Relaxed structures from a DFT study of interstitial Ag in Al2O3 (R-3c)

They can include metastable forms and reference structures, such as a clean host or a free molecule. Learned potentials proposed many of the starting structures, and made any amorphous part.

A periodic cell (AgAl32O48, charge +1), relaxed in r2SCAN:
81
Lattice="-4.7595 -8.2436 0 -9.5189 0 0 -4.7595 -2.7479 -8.6638" pbc="T T T"
Al -14.31 -8.245 -8.428
Al -11.904 -4.111 -8.423
Al -7.168 -4.091 -8.422
Al -9.538 -8.231 -8.264
O -6.258 -5.523 -7.655
O -13.389 -9.59 -7.561
O -15.954 -8.363 -7.583
O -13.544 -6.745 -7.644
O -10.967 -5.476 -7.597
O -13.592 -4.203 -7.641
O -8.796 -4.211 -7.56
O -11.195 -2.638 -7.556
O -6.452 -2.598 -7.592
O -8.614 -9.616 -7.529
O -11.198 -8.342 -7.533
O -8.804 -6.737 -7.538
Al -11.891 -6.842 -6.753
Al -7.163 -6.886 -6.738
Al -9.535 -2.729 -6.734
Al -4.812 -2.727 -6.743
Al -14.327 -5.498 -6.566
Al -16.686 -9.621 -6.236
Al -11.927 -9.586 -6.237
Al -9.52 -5.479 -6.247
O -12.481 -5.532 -5.569
O -5.665 -3.931 -5.588
O -15.233 -6.959 -5.51
O -15.047 -9.739 -5.402
O -10.269 -9.697 -5.392
O -12.657 -8.083 -5.39
O -7.896 -8.132 -5.4
O -10.433 -6.863 -5.403
O -7.866 -5.605 -5.39
O -10.213 -3.992 -5.408
O -12.871 -2.765 -5.377
O -8.1 -2.691 -5.402
Al -14.306 -8.288 -4.568
Al -9.532 -8.22 -4.56
Al -11.817 -4.066 -4.588
Al -7.226 -4.067 -4.586
Ag -4.678 -5.361 -4.318
Al -11.854 -6.903 -4.071
Al -7.214 -6.882 -4.066
Al -9.53 -2.723 -4.081
Al -4.767 -2.627 -4.04
O -11.234 -5.355 -3.258
O -6.421 -2.874 -3.258
O -10.977 -8.259 -3.237
O -6.217 -8.21 -3.248
O -8.846 -6.955 -3.24
O -8.633 -4.101 -3.245
O -11.168 -2.826 -3.244
O -8.801 -1.265 -3.238
O -4.023 -1.193 -3.233
O -13.474 -7.048 -3.114
O -6.537 -5.431 -3.112
O -3.858 -3.906 -3.028
Al -9.558 -5.479 -2.406
Al -7.146 -1.372 -2.4
Al -2.389 -1.342 -2.396
Al -4.802 -5.503 -2.073
Al -14.274 -8.25 -1.899
Al -9.536 -8.222 -1.906
Al -11.924 -4.074 -1.886
Al -7.183 -4.124 -1.904
O -12.63 -8.359 -1.051
O -7.886 -8.323 -1.079
O -10.287 -6.747 -1.082
O -8.105 -5.488 -1.056
O -10.273 -4.23 -1.109
O -7.878 -2.625 -1.107
O -10.463 -1.353 -1.104
O -5.689 -1.368 -1.086
O -5.494 -6.78 -0.993
O -12.835 -5.462 -0.998
O -5.549 -4.234 -0.989
O -3.117 -2.588 -1.04
Al -9.539 -2.736 -0.374
Al -11.914 -6.872 -0.212
Al -7.18 -6.856 -0.214
Al -4.772 -2.722 -0.223

A periodic cell (AgAl32O48, charge +3, atomic moments summing to 1.9 μB), relaxed in r2SCAN:
81
Lattice="-4.7595 -8.2436 0 -9.5189 0 0 -4.7595 -2.7479 -8.6638" pbc="T T T"
Al -9.52 -8.264 -8.441
Al -11.913 -4.112 -8.44
Al -7.121 -4.114 -8.442
Al -14.279 -8.244 -8.229
O -8.746 -6.758 -7.673
O -11 -5.537 -7.673
O -8.812 -4.194 -7.674
O -8.598 -9.608 -7.574
O -11.153 -8.355 -7.566
O -6.227 -5.483 -7.568
O -13.539 -4.237 -7.575
O -11.176 -2.652 -7.566
O -6.419 -2.643 -7.576
O -13.335 -9.616 -7.536
O -15.938 -8.374 -7.534
O -13.563 -6.742 -7.536
Al -11.921 -6.883 -6.769
Al -7.12 -6.881 -6.767
Al -9.518 -2.725 -6.768
Al -4.76 -2.749 -6.762
Al -9.52 -5.495 -6.661
Al -16.669 -9.61 -6.252
Al -11.899 -9.633 -6.253
Al -14.267 -5.492 -6.254
O -10.38 -6.944 -5.513
O -7.836 -5.52 -5.512
O -10.34 -4.032 -5.513
O -10.272 -9.771 -5.414
O -15.009 -9.735 -5.41
O -12.622 -8.135 -5.411
O -7.875 -8.089 -5.39
O -15.203 -6.866 -5.409
O -12.586 -5.627 -5.392
O -5.443 -4.015 -5.415
O -8.096 -2.776 -5.391
O -12.843 -2.707 -5.415
Al -9.514 -8.368 -4.595
Al -14.277 -8.244 -4.576
Al -12.009 -4.067 -4.597
Al -7.037 -4.056 -4.594
Ag -9.519 -5.497 -4.331
Al -12 -6.939 -4.069
Al -7.029 -6.927 -4.066
Al -4.76 -2.75 -4.087
Al -9.524 -2.626 -4.068
O -10.941 -8.218 -3.272
O -6.451 -5.367 -3.271
O -3.834 -4.129 -3.254
O -11.163 -2.905 -3.273
O -6.415 -2.859 -3.252
O -4.028 -1.259 -3.253
O -6.194 -8.287 -3.248
O -13.594 -6.98 -3.248
O -8.697 -6.963 -3.151
O -8.657 -4.051 -3.15
O -8.766 -1.223 -3.249
O -11.201 -5.476 -3.15
Al -4.771 -5.503 -2.409
Al -7.138 -1.362 -2.41
Al -2.368 -1.385 -2.411
Al -9.517 -5.5 -2.003
Al -9.52 -8.27 -1.895
Al -14.278 -8.245 -1.901
Al -11.917 -4.113 -1.896
Al -7.117 -4.112 -1.894
O -12.619 -8.351 -1.087
O -7.861 -8.343 -1.097
O -5.498 -6.757 -1.088
O -12.81 -5.511 -1.096
O -5.474 -4.253 -1.127
O -7.885 -2.64 -1.097
O -3.1 -2.62 -1.129
O -10.439 -1.386 -1.089
O -5.702 -1.379 -1.127
O -10.225 -6.8 -0.989
O -8.038 -5.457 -0.99
O -10.291 -4.237 -0.99
Al -4.759 -2.751 -0.434
Al -11.916 -6.88 -0.221
Al -7.124 -6.882 -0.223
Al -9.517 -2.73 -0.222

A periodic cell (AgAl32O48, charge -1), relaxed in r2SCAN:
81
Lattice="-4.7595 -8.2436 0 -9.5189 0 0 -4.7595 -2.7479 -8.6638" pbc="T T T"
Al -14.289 -8.241 -8.433
Al -11.881 -4.127 -8.41
Al -9.527 -8.241 -8.304
Al -7.02 -4.091 -8.185
O -6.224 -5.81 -7.836
O -11.19 -10.599 -7.729
O -13.404 -9.569 -7.57
O -15.929 -8.412 -7.559
O -11.184 -8.245 -7.552
O -13.506 -6.758 -7.617
O -10.951 -5.462 -7.553
O -13.544 -4.234 -7.631
O -8.597 -9.625 -7.513
O -8.799 -6.752 -7.538
O -8.762 -4.206 -7.524
O -11.184 -2.654 -7.548
Al -7.165 -6.948 -6.731
Al -11.893 -6.815 -6.709
Al -4.848 -2.755 -6.743
Al -9.534 -2.708 -6.729
Al -14.383 -5.528 -6.586
O -6.172 -4.061 -6.444
Al -11.916 -9.531 -6.32
Al -16.684 -9.649 -6.213
Al -9.531 -5.494 -6.228
O -15.22 -6.981 -5.477
O -15.039 -9.734 -5.384
O -10.284 -9.75 -5.399
O -7.891 -8.163 -5.383
O -12.642 -8.103 -5.389
O -10.422 -6.886 -5.395
O -7.903 -5.673 -5.388
O -12.522 -5.606 -5.411
O -10.226 -3.995 -5.384
O -12.835 -2.758 -5.37
O -8.116 -2.619 -5.431
Al -7.181 -4.032 -4.891
Al -14.284 -8.268 -4.558
Al -9.534 -8.255 -4.549
Ag -5.1 -4.985 -4.46
Al -11.868 -4.091 -4.515
Al -11.872 -6.856 -4.077
Al -9.505 -2.724 -4.069
Al -7.178 -6.885 -4.023
Al -4.776 -2.687 -3.96
O -8.539 -4.112 -3.307
O -6.199 -8.251 -3.224
O -10.979 -8.231 -3.227
O -13.517 -6.956 -3.198
O -8.826 -6.977 -3.239
O -11.142 -5.376 -3.243
O -11.114 -2.813 -3.197
O -8.787 -1.235 -3.219
O -4.023 -1.221 -3.211
O -6.405 -2.761 -3.115
O -3.693 -4.022 -3.013
O -6.479 -5.637 -2.868
Al -9.49 -5.473 -2.434
Al -7.143 -1.326 -2.36
Al -2.381 -1.347 -2.315
Al -4.691 -5.507 -2.157
Al -7.105 -4.11 -1.974
Al -14.272 -8.224 -1.899
Al -9.515 -8.215 -1.895
Al -11.851 -4.075 -1.832
O -10.187 -4.253 -1.158
O -12.616 -8.342 -1.058
O -7.867 -8.293 -1.107
O -10.26 -6.753 -1.067
O -8.097 -5.449 -1.056
O -7.851 -2.627 -1.083
O -5.386 -6.755 -0.98
O -12.764 -5.473 -0.978
O -5.462 -4.208 -1.016
O -3.085 -2.572 -1.027
O -10.423 -1.336 -1.036
O -5.66 -1.332 -1.024
Al -9.502 -2.768 -0.377
Al -7.147 -6.806 -0.322
Al -11.884 -6.88 -0.188
Al -4.714 -2.709 -0.208

A periodic cell (AgAl32O48, charge -3), relaxed in r2SCAN:
81
Lattice="-4.7595 -8.2436 0 -9.5189 0 0 -4.7595 -2.7479 -8.6638" pbc="T T T"
Al -14.316 -8.231 -8.364
Al -11.886 -4.118 -8.428
Al -9.474 -8.267 -8.286
Al -7.028 -4.059 -8.17
O -11.226 -10.578 -7.78
O -6.218 -5.756 -7.834
O -13.484 -6.704 -7.652
O -15.964 -8.406 -7.582
O -11.174 -8.237 -7.618
O -8.792 -6.752 -7.581
O -10.967 -5.463 -7.578
O -13.551 -4.203 -7.64
O -8.8 -4.184 -7.579
O -11.174 -2.657 -7.566
O -13.462 -9.555 -7.503
O -8.574 -9.638 -7.463
Al -7.153 -6.9 -6.691
Al -11.902 -6.84 -6.737
Al -9.547 -2.708 -6.722
Al -4.853 -2.801 -6.629
Al -14.32 -5.494 -6.535
Al -11.931 -9.555 -6.378
O -6.272 -4.043 -6.424
Al -9.593 -5.49 -6.283
Al -16.662 -9.596 -6.21
O -15.063 -7.021 -5.712
O -8.028 -5.662 -5.514
O -15.027 -9.722 -5.374
O -10.287 -9.689 -5.434
O -12.612 -8.118 -5.413
O -7.849 -8.12 -5.383
O -10.429 -6.893 -5.427
O -12.519 -5.623 -5.439
O -10.25 -3.994 -5.399
O -8.134 -2.646 -5.414
O -12.711 -2.681 -5.34
Al -7.287 -4.132 -4.886
Al -14.286 -8.223 -4.604
Al -9.482 -8.233 -4.573
Al -11.909 -4.101 -4.533
Ag -5.296 -5.066 -4.365
Al -11.853 -6.869 -4.109
Al -9.518 -2.715 -4.074
Al -4.746 -2.727 -4.018
Al -7.112 -6.703 -3.798
O -11.144 -5.385 -3.266
O -8.57 -4.129 -3.277
O -10.96 -8.238 -3.245
O -6.158 -8.246 -3.236
O -13.468 -6.992 -3.211
O -8.844 -6.946 -3.235
O -11.108 -2.808 -3.193
O -8.76 -1.249 -3.227
O -4.016 -1.22 -3.236
O -3.686 -4.047 -3.054
O -6.387 -2.791 -3.133
Al -9.541 -5.467 -2.373
Al -7.108 -1.353 -2.389
Al -2.368 -1.332 -2.335
O -6.614 -5.902 -2.238
Al -4.699 -5.555 -2.153
Al -14.21 -8.267 -1.915
Al -9.517 -8.21 -1.913
Al -11.878 -4.056 -1.852
Al -7.117 -4.131 -1.942
O -7.86 -8.267 -1.152
O -10.256 -4.225 -1.153
O -12.563 -8.372 -1.077
O -10.293 -6.77 -1.074
O -7.856 -2.621 -1.092
O -3.091 -2.554 -1.058
O -10.411 -1.34 -1.06
O -5.647 -1.346 -1.051
O -12.735 -5.46 -0.996
O -5.435 -4.194 -1.026
O -5.149 -6.859 -0.879
O -8.26 -5.385 -0.944
Al -7.032 -6.73 -0.533
Al -9.517 -2.775 -0.357
Al -11.895 -6.888 -0.188
Al -4.7 -2.711 -0.234

A periodic cell (AgAl32O48, charge -2, atomic moments summing to 0.7 μB), relaxed in r2SCAN:
81
Lattice="-4.7595 -8.2436 0 -9.5189 0 0 -4.7595 -2.7479 -8.6638" pbc="T T T"
Al -14.297 -8.238 -8.431
Al -11.889 -4.13 -8.394
Al -9.543 -8.243 -8.312
Al -7.051 -4.067 -8.226
O -6.283 -5.847 -7.877
O -11.184 -10.561 -7.739
O -13.573 -4.225 -7.681
O -13.41 -9.564 -7.566
O -15.943 -8.432 -7.566
O -11.2 -8.219 -7.551
O -13.52 -6.759 -7.628
O -10.95 -5.462 -7.554
O -8.611 -9.635 -7.521
O -8.813 -6.757 -7.549
O -8.775 -4.205 -7.531
O -11.193 -2.66 -7.529
Al -7.204 -6.982 -6.727
Al -11.915 -6.789 -6.681
Al -14.498 -5.533 -6.662
Al -4.859 -2.778 -6.736
Al -9.53 -2.711 -6.718
O -6.235 -4.063 -6.537
Al -11.914 -9.514 -6.321
Al -16.691 -9.662 -6.204
Al -9.542 -5.503 -6.215
O -15.354 -7.096 -5.452
O -15.033 -9.747 -5.377
O -10.296 -9.748 -5.399
O -7.936 -8.205 -5.392
O -12.649 -8.085 -5.389
O -10.364 -6.928 -5.39
O -7.909 -5.677 -5.392
O -10.18 -3.979 -5.371
O -12.836 -2.762 -5.363
O -8.095 -2.615 -5.43
O -12.268 -5.584 -5.345
Al -7.116 -4.048 -4.958
Al -14.291 -8.255 -4.561
Al -9.531 -8.276 -4.538
Ag -4.995 -4.989 -4.544
Al -11.831 -4.069 -4.499
Al -11.836 -6.829 -4.062
Al -9.469 -2.724 -4.069
Al -7.159 -6.888 -4.041
Al -4.84 -2.695 -3.948
O -8.525 -4.1 -3.286
O -6.207 -8.261 -3.2
O -10.972 -8.217 -3.209
O -13.507 -6.961 -3.186
O -8.803 -6.984 -3.22
O -11.109 -5.371 -3.181
O -11.1 -2.812 -3.198
O -8.782 -1.228 -3.213
O -4.031 -1.229 -3.204
O -3.689 -4.032 -3.016
O -6.372 -2.7 -3.008
O -6.46 -5.624 -2.908
Al -9.459 -5.468 -2.424
Al -2.388 -1.359 -2.326
Al -7.15 -1.294 -2.332
Al -4.705 -5.496 -2.188
Al -7.089 -4.09 -2
Al -14.283 -8.215 -1.903
Al -9.513 -8.214 -1.884
Al -11.849 -4.095 -1.828
O -10.179 -4.255 -1.152
O -12.623 -8.331 -1.056
O -7.867 -8.302 -1.086
O -8.086 -5.447 -1.066
O -7.854 -2.619 -1.072
O -10.254 -6.757 -1.047
O -5.399 -6.744 -0.994
O -12.772 -5.478 -0.979
O -5.465 -4.211 -1.017
O -3.103 -2.575 -1.046
O -10.436 -1.338 -1.045
O -5.659 -1.301 -0.984
Al -9.501 -2.763 -0.395
Al -7.147 -6.79 -0.324
Al -11.894 -6.882 -0.18
Al -4.727 -2.709 -0.205

A periodic cell (AgAl32O48, atomic moments summing to 0.8 μB), relaxed in r2SCAN:
81
Lattice="-4.7595 -8.2436 0 -9.5189 0 0 -4.7595 -2.7479 -8.6638" pbc="T T T"
Al -14.286 -8.245 -8.425
Al -11.879 -4.121 -8.43
Al -7.121 -4.09 -8.39
Al -9.517 -8.236 -8.3
O -6.231 -5.621 -7.744
O -13.543 -4.224 -7.654
O -6.444 -2.513 -7.675
O -13.385 -9.587 -7.569
O -15.931 -8.375 -7.572
O -13.513 -6.752 -7.631
O -10.957 -5.473 -7.574
O -11.18 -2.643 -7.563
O -8.591 -9.616 -7.527
O -11.176 -8.311 -7.548
O -8.79 -6.742 -7.542
O -8.768 -4.21 -7.542
Al -4.807 -2.735 -6.768
Al -7.147 -6.896 -6.733
Al -11.886 -6.84 -6.726
Al -9.533 -2.718 -6.735
Al -14.318 -5.518 -6.56
Al -11.909 -9.573 -6.279
Al -16.681 -9.627 -6.226
Al -9.52 -5.482 -6.236
O -5.887 -3.992 -6.026
O -15.201 -6.952 -5.497
O -12.552 -5.595 -5.45
O -15.041 -9.73 -5.401
O -10.263 -9.73 -5.39
O -12.638 -8.106 -5.401
O -7.888 -8.138 -5.393
O -10.432 -6.866 -5.407
O -7.877 -5.628 -5.382
O -10.233 -3.994 -5.399
O -12.857 -2.765 -5.383
O -8.117 -2.653 -5.425
Al -7.214 -4.018 -4.716
Al -14.286 -8.263 -4.573
Al -9.539 -8.228 -4.563
Al -11.86 -4.088 -4.533
Ag -5.033 -5.052 -4.357
Al -11.88 -6.866 -4.081
Al -9.521 -2.716 -4.081
Al -7.199 -6.89 -4.037
Al -4.731 -2.644 -3.971
O -8.58 -4.11 -3.284
O -10.979 -8.245 -3.241
O -6.202 -8.24 -3.248
O -13.508 -6.989 -3.185
O -8.843 -6.972 -3.241
O -11.17 -5.371 -3.245
O -11.12 -2.814 -3.222
O -6.429 -2.831 -3.226
O -8.786 -1.245 -3.24
O -4.009 -1.196 -3.219
O -3.7 -3.952 -3.019
O -6.545 -5.613 -2.902
Al -9.515 -5.479 -2.418
Al -7.143 -1.354 -2.396
Al -2.366 -1.347 -2.375
Al -4.72 -5.535 -2.135
Al -14.261 -8.238 -1.915
Al -9.522 -8.218 -1.906
Al -7.134 -4.137 -1.93
Al -11.859 -4.081 -1.849
O -12.61 -8.351 -1.069
O -7.867 -8.317 -1.095
O -10.263 -6.753 -1.073
O -10.215 -4.239 -1.121
O -7.85 -2.633 -1.107
O -5.665 -1.363 -1.068
O -10.429 -1.347 -1.091
O -5.418 -6.782 -0.974
O -12.784 -5.474 -0.993
O -8.103 -5.471 -1.039
O -5.484 -4.227 -1.016
O -3.09 -2.578 -1.034
Al -9.506 -2.742 -0.368
Al -7.149 -6.835 -0.262
Al -11.886 -6.878 -0.204
Al -4.738 -2.726 -0.216

A periodic cell (AgAl32O48, charge +2, atomic moments summing to 0.9 μB), relaxed in r2SCAN:
81
Lattice="-4.7595 -8.2436 0 -9.5189 0 0 -4.7595 -2.7479 -8.6638" pbc="T T T"
Al -9.525 -8.264 -8.434
Al -11.904 -4.113 -8.437
Al -7.113 -4.117 -8.444
Al -14.272 -8.237 -8.252
O -8.744 -6.757 -7.675
O -10.979 -5.525 -7.652
O -8.802 -4.187 -7.674
O -8.602 -9.612 -7.567
O -11.161 -8.357 -7.573
O -6.186 -5.487 -7.604
O -13.526 -4.233 -7.575
O -11.179 -2.638 -7.579
O -6.412 -2.644 -7.573
O -13.338 -9.614 -7.539
O -15.932 -8.366 -7.54
O -13.538 -6.744 -7.539
Al -7.102 -6.86 -6.771
Al -4.753 -2.752 -6.753
Al -9.526 -2.726 -6.765
Al -11.897 -6.878 -6.747
Al -9.472 -5.488 -6.628
Al -14.251 -5.493 -6.256
Al -16.668 -9.605 -6.249
Al -11.896 -9.627 -6.249
O -7.741 -5.537 -5.587
O -10.387 -6.952 -5.509
O -10.339 -3.985 -5.514
O -10.266 -9.764 -5.411
O -15.005 -9.724 -5.414
O -12.616 -8.132 -5.4
O -7.871 -8.099 -5.395
O -15.173 -6.876 -5.417
O -12.583 -5.621 -5.385
O -5.434 -4.011 -5.423
O -8.087 -2.772 -5.402
O -12.834 -2.711 -5.408
Al -9.511 -8.348 -4.582
Al -14.272 -8.244 -4.573
Al -11.989 -4.075 -4.571
Al -7.047 -4.087 -4.626
Ag -9.519 -5.497 -4.332
Al -7.048 -6.92 -4.092
Al -4.766 -2.751 -4.09
Al -9.526 -2.646 -4.081
Al -11.991 -6.908 -4.037
O -6.203 -8.283 -3.255
O -10.95 -8.223 -3.261
O -6.454 -5.373 -3.278
O -11.166 -2.896 -3.268
O -6.421 -2.862 -3.263
O -8.771 -1.231 -3.252
O -13.603 -6.984 -3.24
O -3.864 -4.118 -3.246
O -8.65 -4.042 -3.154
O -4.032 -1.271 -3.249
O -8.699 -7.01 -3.149
O -11.296 -5.458 -3.075
Al -4.786 -5.502 -2.407
Al -7.141 -1.368 -2.414
Al -2.369 -1.389 -2.414
Al -9.565 -5.507 -2.035
Al -9.511 -8.269 -1.898
Al -14.284 -8.243 -1.91
Al -11.935 -4.135 -1.892
Al -7.14 -4.116 -1.916
O -12.625 -8.351 -1.09
O -7.858 -8.357 -1.085
O -5.511 -6.761 -1.088
O -12.851 -5.508 -1.059
O -5.499 -4.251 -1.124
O -7.877 -2.638 -1.091
O -3.105 -2.628 -1.123
O -10.435 -1.383 -1.096
O -5.7 -1.381 -1.124
O -10.235 -6.808 -0.989
O -8.059 -5.47 -1.011
O -10.293 -4.237 -0.988
Al -4.765 -2.757 -0.411
Al -11.924 -6.878 -0.218
Al -7.133 -6.882 -0.226
Al -9.512 -2.731 -0.229

A periodic cell (AgAl32O48, charge +5), relaxed in r2SCAN:
81
Lattice="-4.7595 -8.2436 0 -9.5189 0 0 -4.7595 -2.7479 -8.6638" pbc="T T T"
Al -9.518 -8.266 -8.436
Al -11.917 -4.114 -8.437
Al -7.119 -4.113 -8.436
Al -14.279 -8.245 -8.204
O -8.73 -6.763 -7.683
O -11.013 -5.55 -7.687
O -8.816 -4.179 -7.685
O -8.587 -9.61 -7.582
O -13.546 -4.247 -7.584
O -6.423 -2.634 -7.582
O -13.312 -9.598 -7.535
O -15.933 -8.405 -7.535
O -11.127 -8.322 -7.523
O -13.592 -6.732 -7.537
O -6.268 -5.479 -7.524
O -11.16 -2.69 -7.525
Al -11.96 -6.864 -6.788
Al -7.117 -6.926 -6.785
Al -9.483 -2.702 -6.786
Al -4.759 -2.749 -6.777
Al -9.522 -5.497 -6.715
Al -14.276 -5.487 -6.25
Al -16.668 -9.62 -6.249
Al -11.891 -9.627 -6.249
O -10.308 -6.89 -5.483
O -7.91 -5.488 -5.476
O -10.333 -4.114 -5.483
O -15.007 -9.752 -5.414
O -10.272 -9.777 -5.415
O -12.612 -8.125 -5.414
O -7.87 -8.08 -5.384
O -15.218 -6.862 -5.414
O -12.58 -5.636 -5.387
O -5.437 -4.011 -5.415
O -8.108 -2.779 -5.384
O -12.848 -2.705 -5.416
Al -9.499 -8.402 -4.599
Al -14.279 -8.245 -4.578
Al -12.044 -4.064 -4.6
Al -7.014 -4.027 -4.597
Ag -9.518 -5.497 -4.335
Al -12.024 -6.967 -4.066
Al -6.994 -6.93 -4.064
Al -4.758 -2.75 -4.085
Al -9.538 -2.593 -4.064
O -10.929 -8.215 -3.279
O -6.458 -5.358 -3.276
O -11.167 -2.915 -3.279
O -6.19 -8.289 -3.247
O -13.6 -6.983 -3.248
O -8.705 -6.88 -3.18
O -11.127 -5.507 -3.187
O -8.729 -4.105 -3.18
O -3.819 -4.133 -3.249
O -6.426 -2.87 -3.249
O -8.765 -1.218 -3.248
O -4.031 -1.243 -3.249
Al -4.761 -5.508 -2.413
Al -7.146 -1.368 -2.414
Al -2.369 -1.374 -2.414
Al -9.554 -8.293 -1.877
Al -14.279 -8.245 -1.886
Al -9.515 -5.498 -1.947
Al -11.921 -4.069 -1.878
Al -7.077 -4.13 -1.875
O -12.614 -8.361 -1.081
O -7.877 -8.305 -1.138
O -5.491 -6.747 -1.079
O -12.769 -5.516 -1.139
O -5.445 -4.263 -1.126
O -7.91 -2.673 -1.14
O -3.104 -2.59 -1.128
O -10.451 -1.385 -1.081
O -5.726 -1.396 -1.128
O -10.221 -6.816 -0.978
O -8.023 -5.444 -0.976
O -10.307 -4.231 -0.98
Al -4.758 -2.749 -0.459
Al -11.918 -6.882 -0.227
Al -7.12 -6.881 -0.226
Al -9.52 -2.729 -0.227

A periodic cell (AgAl32O48, charge +4, atomic moments summing to 0.9 μB), relaxed in r2SCAN:
81
Lattice="-4.7595 -8.2436 0 -9.5189 0 0 -4.7595 -2.7479 -8.6638" pbc="T T T"
Al -9.516 -8.269 -8.438
Al -11.911 -4.117 -8.436
Al -7.115 -4.115 -8.442
Al -14.275 -8.239 -8.217
O -8.73 -6.764 -7.686
O -10.992 -5.54 -7.668
O -8.809 -4.18 -7.679
O -8.59 -9.615 -7.574
O -6.227 -5.482 -7.563
O -13.535 -4.243 -7.58
O -6.42 -2.637 -7.581
O -13.318 -9.599 -7.537
O -15.93 -8.393 -7.535
O -11.136 -8.334 -7.542
O -13.564 -6.736 -7.537
O -11.161 -2.68 -7.536
Al -11.932 -6.868 -6.771
Al -7.107 -6.897 -6.783
Al -4.755 -2.753 -6.769
Al -9.489 -2.706 -6.784
Al -9.487 -5.502 -6.689
Al -11.89 -9.625 -6.252
Al -14.262 -5.49 -6.256
Al -16.666 -9.618 -6.25
O -10.326 -6.904 -5.486
O -7.826 -5.513 -5.535
O -10.321 -4.1 -5.462
O -15.003 -9.754 -5.413
O -10.268 -9.774 -5.415
O -12.605 -8.127 -5.404
O -7.869 -8.089 -5.39
O -15.193 -6.871 -5.42
O -12.579 -5.632 -5.382
O -5.432 -4.012 -5.421
O -8.102 -2.779 -5.393
O -12.838 -2.71 -5.408
Al -9.503 -8.385 -4.6
Al -14.273 -8.247 -4.577
Al -12.035 -4.074 -4.571
Al -7.02 -4.052 -4.617
Ag -9.519 -5.497 -4.332
Al -7.003 -6.921 -4.092
Al -4.764 -2.748 -4.086
Al -9.534 -2.61 -4.063
Al -12.017 -6.943 -4.046
O -6.199 -8.284 -3.255
O -10.935 -8.216 -3.27
O -6.459 -5.363 -3.281
O -11.169 -2.906 -3.273
O -6.432 -2.868 -3.259
O -13.606 -6.983 -3.242
O -8.716 -6.894 -3.201
O -8.711 -4.091 -3.177
O -3.844 -4.123 -3.242
O -8.769 -1.221 -3.248
O -4.034 -1.241 -3.25
O -11.211 -5.482 -3.128
Al -4.775 -5.505 -2.406
Al -7.148 -1.369 -2.411
Al -2.371 -1.376 -2.413
Al -9.55 -5.493 -1.974
Al -9.548 -8.289 -1.879
Al -14.282 -8.242 -1.893
Al -11.931 -4.098 -1.88
Al -7.105 -4.126 -1.892
O -12.617 -8.357 -1.082
O -7.876 -8.315 -1.127
O -5.502 -6.752 -1.083
O -12.81 -5.513 -1.1
O -5.473 -4.259 -1.126
O -7.901 -2.661 -1.121
O -3.107 -2.602 -1.128
O -10.447 -1.38 -1.089
O -5.719 -1.395 -1.127
O -10.228 -6.815 -0.984
O -8.046 -5.455 -0.995
O -10.308 -4.231 -0.977
Al -4.763 -2.756 -0.446
Al -11.922 -6.88 -0.221
Al -7.126 -6.877 -0.227
Al -9.521 -2.726 -0.225

A periodic cell (AgAl32O48, charge +3, atomic moments summing to 1.9 μB), relaxed in r2SCAN:
81
Lattice="-4.7595 -8.2436 0 -9.5189 0 0 -4.7595 -2.7479 -8.6638" pbc="T T T"
Al -14.272 -8.203 -8.408
Al -11.926 -4.074 -8.42
Al -7.1 -4.085 -8.413
O -11.048 -5.521 -7.66
O -8.799 -4.105 -7.666
O -13.315 -9.555 -7.56
O -15.942 -8.339 -7.551
O -8.754 -6.932 -7.583
O -13.58 -6.727 -7.571
O -6.201 -5.442 -7.566
O -13.54 -4.219 -7.565
O -11.198 -2.58 -7.564
O -8.707 -9.52 -7.546
O -11.025 -8.269 -7.547
O -6.396 -2.577 -7.546
Al -11.986 -6.824 -6.751
Al -7.029 -6.815 -6.736
Al -4.757 -2.801 -6.734
Al -9.521 -2.666 -6.725
Al -9.511 -8.241 -6.473
Al -16.586 -9.629 -6.214
Al -11.961 -9.641 -6.213
Al -14.264 -5.465 -6.239
Ag -9.51 -5.395 -6.161
O -14.979 -9.653 -5.402
O -10.227 -9.601 -5.411
O -7.998 -8.164 -5.411
O -12.612 -8.116 -5.421
O -15.177 -6.867 -5.405
O -12.573 -5.596 -5.417
O -7.657 -5.623 -5.354
O -5.462 -3.957 -5.396
O -10.35 -3.751 -5.364
O -8.07 -2.75 -5.401
O -12.842 -2.689 -5.407
O -10.401 -7.086 -5.339
Al -14.256 -8.215 -4.558
Al -11.923 -4.078 -4.538
Al -7.108 -4.067 -4.536
Al -9.503 -8.235 -4.161
Al -11.894 -6.863 -4.058
Al -4.736 -2.734 -4.057
Al -7.086 -6.818 -4.014
Al -9.513 -2.692 -4.025
O -13.541 -6.968 -3.275
O -11.126 -5.366 -3.281
O -8.584 -4.101 -3.251
O -3.804 -4.095 -3.268
O -6.394 -2.795 -3.259
O -6.227 -8.23 -3.247
O -8.734 -6.948 -3.159
O -6.384 -5.324 -3.237
O -11.17 -2.817 -3.201
O -8.775 -1.214 -3.228
O -10.984 -8.192 -3.123
O -4.038 -1.276 -3.143
Al -4.73 -5.469 -2.562
Al -9.501 -5.448 -2.379
Al -7.147 -1.353 -2.37
Al -2.361 -1.352 -2.361
Al -14.274 -8.225 -1.923
Al -11.867 -4.074 -1.916
Al -7.136 -4.082 -1.92
Al -9.518 -8.213 -1.716
O -12.785 -5.502 -1.157
O -5.517 -6.733 -1.138
O -10.238 -4.214 -1.069
O -5.45 -4.174 -1.147
O -7.875 -2.602 -1.089
O -10.434 -1.334 -1.059
O -12.651 -8.301 -1.035
O -7.846 -8.336 -1.038
O -10.222 -6.709 -1.023
O -8.021 -5.447 -1.039
O -3.107 -2.635 -1.028
O -5.714 -1.334 -1.032
Al -4.779 -2.693 -0.257
Al -7.139 -6.854 -0.239
Al -11.868 -6.831 -0.24
Al -9.514 -2.722 -0.248
Al -4.744 -5.475 -0.118
